Relaxed structures: Pt3SSe5

Biaxial strain was applied to Pt3SSe5 in the (0001) plane. Positive strain is tensile. The atoms and the rest of the lattice relaxed, so that the only stress is the imposed one.

Pt3SSe5 (P3m1), -1.5% biaxial strain in the (0001) plane, relaxed in PBE+D3(BJ) (GPAW):
{"group": "P3m1", "cell": {"a": 3.685, "c": 14.646}, "sites": [["Pt", "1a", 0, 0, 0.3386], ["Pt", "1a", 0, 0, 0.6594], ["Pt", "1a", 0, 0, 0.999], ["S", "1b", "1/3", "2/3", 0.5786], ["Se", "1b", "1/3", "2/3", 0.248], ["Se", "1b", "1/3", "2/3", 0.9082], ["Se", "1c", "2/3", "1/3", 0.0899], ["Se", "1c", "2/3", "1/3", 0.4292], ["Se", "1c", "2/3", "1/3", 0.749]]}

Pt3SSe5 (P3m1), +1.5% biaxial strain in the (0001) plane, relaxed in PBE+D3(BJ) (GPAW):
{"group": "P3m1", "cell": {"a": 3.797, "c": 14.015}, "sites": [["Pt", "1a", 0, 0, 0.3379], ["Pt", "1a", 0, 0, 0.6605], ["Pt", "1a", 0, 0, 0.9986], ["S", "1b", "1/3", "2/3", 0.5802], ["Se", "1b", "1/3", "2/3", 0.2479], ["Se", "1b", "1/3", "2/3", 0.9083], ["Se", "1c", "2/3", "1/3", 0.089], ["Se", "1c", "2/3", "1/3", 0.4282], ["Se", "1c", "2/3", "1/3", 0.7493]]}

Pt3SSe5 (P3m1), +3% biaxial strain in the (0001) plane, relaxed in PBE+D3(BJ) (GPAW):
{"group": "P3m1", "cell": {"a": 3.854, "c": 13.749}, "sites": [["Pt", "1a", 0, 0, 0.3377], ["Pt", "1a", 0, 0, 0.6608], ["Pt", "1a", 0, 0, 0.9986], ["S", "1b", "1/3", "2/3", 0.5809], ["Se", "1b", "1/3", "2/3", 0.2483], ["Se", "1b", "1/3", "2/3", 0.9088], ["Se", "1c", "2/3", "1/3", 0.0885], ["Se", "1c", "2/3", "1/3", 0.4275], ["Se", "1c", "2/3", "1/3", 0.749]]}

Pt3SSe5 (P3m1), +3% biaxial strain in the (0001) plane, other dimensions held, relaxed in PBE+D3(BJ) (GPAW):
{"group": "P3m1", "cell": {"a": 3.854, "c": 14.31}, "sites": [["Pt", "1a", 0, 0, 0.3377], ["Pt", "1a", 0, 0, 0.6608], ["Pt", "1a", 0, 0, 0.9988], ["S", "1b", "1/3", "2/3", 0.583], ["Se", "1b", "1/3", "2/3", 0.2507], ["Se", "1b", "1/3", "2/3", 0.9115], ["Se", "1c", "2/3", "1/3", 0.0861], ["Se", "1c", "2/3", "1/3", 0.4249], ["Se", "1c", "2/3", "1/3", 0.7464]]}
